Computed properties of LiAgCO3 (Cc)

The starting structure is that of Li2CO3 (C2/c), with 1/2 of the Li replaced by Ag in one ordered arrangement.

How was it computed?
The geometry is from PBEsol (Quantum ESPRESSO, 50 Ry cutoff) under symmetry constraints. Single-point runs followed with LAK (VASP) and PBE+D3(BJ) (VASP).

Computing times, on virtual CPUs of a shared server
Method | k-points | One run
PBEsol (Quantum ESPRESSO) | 6×6×5 | 1.8 min on 8 CPUs
PBE+D3(BJ) (VASP) | 6×6×5 | not given
LAK (VASP) | 6×6×5 | not given
One run is the wall time to compute the 12-atom cell from scratch, at fixed geometry with those k-points, plus any analysis of its bands, orbitals and charges, which differs between methods.

The formation energy's elemental references include diamond-cubic C.

Where are the atoms?
The crystal is monoclinic (Cc). Its primitive cell in extended XYZ format, in Å:
12
Lattice="4.5203 -2.63 0.028 4.5203 2.63 0.028 -2.6349 0 5.5659" pbc="T T T"
Li 4.083 -0.196 4.698
Li 5.4 0.196 1.916
C 3.857 -2.397 1.324
C 2.54 2.397 4.107
O 4.145 -1.144 1.35
O 2.828 1.144 4.133
O 7.155 -0.148 1.096
O 4.769 1.98 1.529
O 3.451 -1.98 4.312
O 5.838 0.148 3.879
Ag 1.045 -0.201 4.113
Ag 2.362 0.201 1.33

What does the calculation predict?
Property | Method and value
Band gap (eV) | PBEsol gives 2.04, LAK gives 2.69, PBE+D3(BJ) gives 2.15
Formation energy (eV/atom) | PBEsol gives −1.341
Volume per atom (Å³) | PBEsol gives 11.06
Harmonic-mean electron mass (m_e) | LAK gives 0.634, PBE+D3(BJ) gives 0.673

In PBEsol the gap is indirect; the valence edge is mainly O p and Ag d; the conduction edge is mainly Ag s and O s. Local-orbital revPBE in the program SIESTA disagrees on the volume per atom, giving 12.45 Å³. The machine-learned potential MACE-MPA-0 has no result, as it relaxes the crystal to another structure.